Crystal record: PbZnS2 (R3m)

This crystal was built from PbCdSe2 (R3m; itself made from CdS by substitution) by replacing Se by S, then replacing Cd by Zn.

We optimised the atoms and lattice with plane-wave LDA in VASP, keeping the symmetry. We then ran the hybrid HSE06@PBE (GPAW) on the result. For comparison we relaxed it with the machine-learned potential PET-OMat-S.

Computing times, on virtual CPUs of a shared server
Method | k-points | One run
LDA (VASP) | 8×8×8 | not given
HSE06@PBE (GPAW) | 4×4×4 | 8.1 min on 2 CPUs
PET-OMat-S | n/a | under 1 s on 1 CPU
One run is the wall time to compute the 4-atom cell from scratch, at fixed geometry with those k-points, plus any analysis of its bands, orbitals and charges, which differs between methods.

A machine-learned potential finds that this structure, once disturbed, distorts and gains at least 68 meV per atom. Spin-orbit coupling is left out of the properties listed below, though the crystal holds Pb. The formation energy's elemental references include the S8 molecule. In LDA, the valence edge lies off the points of symmetry and was only roughly located, which at times puts the hole mass 10% or more off.

Trigonal, R3m (No. 160, hexagonal axes), with a = 3.838 Å, c = 23.238 Å
S 3a (0, 0, 0.8956), 3a (0, 0, 0.3579)
Zn 3a (0, 0, 0.9991)
Pb 3a (0, 0, 0.4974)

Zn has 4 S at 2.29 to 2.40 Å; Pb has 3 S at 2.68 Å.

Property | Method and value
Band gap (eV) | LDA gives 0.45, HSE06@PBE gives 1.13
Formation energy (eV/atom) | LDA gives −0.549, PET-OMat-S gives −0.531
Volume per atom (Å³) | LDA gives 24.70, PET-OMat-S gives 27.08
Harmonic-mean electron mass (m_e) | LDA gives 0.447
Harmonic-mean hole mass (m_e) | LDA gives 0.56

In LDA the gap is indirect; the valence edge is mainly S p; the conduction edge is mainly Pb p and S p.

At 0 K, PET-OMat-S finds it unstable against strain.